Relaxed structures: InAlS2

In InAlS2, every S atom was replaced by O or Te. Each began in the structure of InAlS2, and the atoms and the lattice relaxed within its symmetry.

InAlS2 (Cm), relaxed in r2SCAN+rVV10 (our DFT code):
{"group": "Cm", "cell": {"a": 6.019, "b": 11.957, "c": 6.087, "beta": 119.33}, "sites": [["Al", "2a", 0.1841, 0.5, 0.4181], ["Al", "2a", 0.4144, 0, 0.6974], ["In", "4b", 0.0127, 0.1954, 0.0061], ["S", "2a", 0.083, 0, 0.7649], ["S", "2a", 0.2598, 0.5, 0.095], ["S", "4b", 0.4774, 0.1422, 0.4878]]}

InAlS2 (Cm), relaxed in LDA (CP2K):
{"group": "Cm", "cell": {"a": 5.958, "b": 11.588, "c": 6.006, "beta": 119.72}, "sites": [["Al", "2a", 0.2344, 0.5, 0.4173], ["Al", "2a", 0.2833, 0, 0.6954], ["In", "4b", 0.493, 0.3002, 0.0042], ["S", "2a", 0.1867, 0.5, 0.771], ["S", "2a", 0.3307, 0, 0.0958], ["S", "4b", 0.0102, 0.1467, 0.4876]]}

InAlO2 (Cm), relaxed in r2SCAN+rVV10 (our DFT code):
{"group": "Cm", "cell": {"a": 5.053, "b": 11.972, "c": 4.999, "beta": 120.32}, "sites": [["Al", "2a", 0.2016, 0.5, 0.3023], ["Al", "2a", 0.2762, 0, 0.5894], ["In", "4b", 0.0131, 0.1738, 0.9543], ["O", "2a", 0.1309, 0.5, 0.9221], ["O", "2a", 0.3437, 0, 0.2754], ["O", "4b", 0.4898, 0.3961, 0.5196]]}

InAlTe2 (Cm), relaxed in r2SCAN+rVV10 (our DFT code):
{"group": "Cm", "cell": {"a": 6.873, "b": 12.333, "c": 6.829, "beta": 119.97}, "sites": [["Al", "2a", 0.2256, 0.5, 0.3085], ["Al", "2a", 0.2578, 0, 0.5713], ["In", "4b", 0.0043, 0.213, 0.005], ["Te", "2a", 0.1751, 0.5, 0.8953], ["Te", "2a", 0.3084, 0, 0.2104], ["Te", "4b", 0.4915, 0.3351, 0.5207]]}

InAlTe2 (Cm), relaxed in LDA (CP2K):
{"group": "Cm", "cell": {"a": 6.79, "b": 11.939, "c": 6.688, "beta": 119.92}, "sites": [["Al", "2a", 0.2253, 0.5, 0.311], ["Al", "2a", 0.2575, 0, 0.5693], ["In", "4b", 0.0049, 0.2219, 0.0103], ["Te", "2a", 0.1796, 0.5, 0.8936], ["Te", "2a", 0.3022, 0, 0.1999], ["Te", "4b", 0.492, 0.3295, 0.5213]]}
